Relaxed structures: W4S5Se3

Biaxial strain was applied to W4S5Se3 in the (100) plane. Positive strain is tensile. Indices refer to the conventional cell of the ordered crystal (Cm). On the hexagonal axes of the simpler crystal in which S and Se aren't told apart, (100) is of the type {0001}. The atoms and the rest of the lattice relaxed, so that the only stress is the imposed one.

W4S5Se3 (Cm), +1% biaxial strain in the (100) plane, relaxed in PBE+D3(BJ) (VASP):
{"group": "Cm", "cell": {"a": 25.309, "b": 3.232, "c": 5.596, "beta": 102.76}, "sites": [["S", "2a", 0.1866, 0, 0.52], ["S", "2a", 0.1867, 0.5, 0.019], ["S", "2a", 0.3097, 0, 0.9762], ["S", "2a", 0.4343, 0.5, 0.6002], ["S", "2a", 0.4355, 0, 0.1026], ["Se", "2a", 0.0549, 0.5, 0.8879], ["Se", "2a", 0.055, 0, 0.388], ["Se", "2a", 0.303, 0.5, 0.4695], ["W", "2a", 0.1245, 0, 0.791], ["W", "2a", 0.1245, 0.5, 0.2906], ["W", "2a", 0.3724, 0.5, 0.2026], ["W", "2a", 0.3725, 0, 0.7087]]}

W4S5Se3 (Cm), +2% biaxial strain in the (100) plane, relaxed in PBE+D3(BJ) (VASP):
{"group": "Cm", "cell": {"a": 25.24, "b": 3.264, "c": 5.651, "beta": 102.93}, "sites": [["S", "2a", 0.1863, 0, 0.5198], ["S", "2a", 0.1865, 0.5, 0.0188], ["S", "2a", 0.3099, 0, 0.9764], ["S", "2a", 0.434, 0.5, 0.5998], ["S", "2a", 0.4353, 0, 0.1024], ["Se", "2a", 0.0552, 0.5, 0.8882], ["Se", "2a", 0.0553, 0, 0.3883], ["Se", "2a", 0.3033, 0.5, 0.4698], ["W", "2a", 0.1245, 0, 0.791], ["W", "2a", 0.1245, 0.5, 0.2906], ["W", "2a", 0.3724, 0.5, 0.2023], ["W", "2a", 0.3725, 0, 0.7089]]}

W4S5Se3 (Cm), +3% biaxial strain in the (100) plane, relaxed in PBE+D3(BJ) (VASP):
{"group": "Cm", "cell": {"a": 25.173, "b": 3.296, "c": 5.706, "beta": 103.09}, "sites": [["S", "2a", 0.1861, 0, 0.5195], ["S", "2a", 0.1863, 0.5, 0.0186], ["S", "2a", 0.3101, 0, 0.9766], ["S", "2a", 0.4337, 0.5, 0.5995], ["S", "2a", 0.4351, 0, 0.1023], ["Se", "2a", 0.0554, 0.5, 0.8884], ["Se", "2a", 0.0555, 0, 0.3885], ["Se", "2a", 0.3035, 0.5, 0.4701], ["W", "2a", 0.1245, 0, 0.791], ["W", "2a", 0.1245, 0.5, 0.2906], ["W", "2a", 0.3724, 0.5, 0.202], ["W", "2a", 0.3725, 0, 0.7093]]}

W4S5Se3 (Cm), +3% biaxial strain in the (100) plane, other dimensions held, relaxed in PBE+D3(BJ) (VASP):
{"group": "Cm", "cell": {"a": 25.416, "b": 3.296, "c": 5.706, "beta": 102.96}, "sites": [["S", "2a", 0.1855, 0, 0.5188], ["S", "2a", 0.1856, 0.5, 0.0181], ["S", "2a", 0.3107, 0, 0.9773], ["S", "2a", 0.4331, 0.5, 0.599], ["S", "2a", 0.4346, 0, 0.1017], ["Se", "2a", 0.056, 0.5, 0.889], ["Se", "2a", 0.0561, 0, 0.3891], ["Se", "2a", 0.3041, 0.5, 0.4706], ["W", "2a", 0.1244, 0, 0.791], ["W", "2a", 0.1245, 0.5, 0.2906], ["W", "2a", 0.3724, 0.5, 0.2021], ["W", "2a", 0.3725, 0, 0.7092]]}
